Computed properties of Cs4H3Br (Pmmm)

The starting structure is a calculated one from the Alexandria database (agm006037685).

We optimised the atoms and lattice with plane-wave HSE06 in VASP, keeping the symmetry. For comparison we relaxed it with r2SCAN (VASP) and the machine-learned potential PET-MAD-S 1.6.

Computing times, on virtual CPUs of a shared Intel Xeon server
Method | k-points | One run
HSE06 (VASP) | 4×3×2 | not given
r2SCAN (VASP) | 6×4×3 | not given
rMS-RPBEl (VASP) | 6×4×3 | not given
MS2 (GPAW) | 6×4×3 | 2.1 min on 6 CPUs
HSEsol (VASP) | 4×3×2 | not given
PET-MAD-S 1.6 | n/a | under 1 s on 1 CPU
One run is the wall time to compute the 8-atom cell from scratch, at fixed geometry with those k-points, plus any analysis of its bands, orbitals and charges, which differs between methods. Semilocal runs correct the energies, forces and stresses of HSE06 (VASP) and HSEsol (VASP) for a coarse k-mesh, and a single run's time leaves them out.

The formation energy's elemental references include the Br2 molecule. The HSE06 k-mesh is coarse, which can put its gap about 0.05 eV off.

data_Cs4H3Br
_symmetry_space_group_name_H-M 'Pmmm'
_symmetry_Int_Tables_number 47
_cell_length_a 4.694
_cell_length_b 6.885
_cell_length_c 9.545
_cell_angle_alpha 90
_cell_angle_beta 90
_cell_angle_gamma 90
loop_
_atom_site_label
_atom_site_fract_x
_atom_site_fract_y
_atom_site_fract_z
H1 0 0.5 0
H2 0.5 0 0.2376
Br1 0 0.5 0.5
Cs1 0 0 0
Cs2 0 0 0.5
Cs3 0.5 0.5 0.2197

Property | HSE06 | r2SCAN | PET-MAD-S 1.6
Band gap (eV) | 3.52 | 2.93 | n/a
Formation energy (eV/atom) | −0.602 | −0.696 | −0.686
Volume per atom (Å³) | 38.56 | 38.28 | 38.09
Bulk modulus (GPa) | n/a | n/a | 10
Shear modulus (GPa) | n/a | n/a | 6
Debye temperature from elasticity (K) | n/a | n/a | 128

In HSE06 the gap is direct. Local-orbital LDA in the program SIESTA disagrees on the volume per atom, giving 33.86 Å³. LDA in the program VASP disagrees on the volume per atom, giving 33.89 Å³.

At 0 K, PBEsol in the program GPAW finds a vibration that is very soft or unstable, though PBEsol in the program VASP finds no imaginary vibration at the zone centre.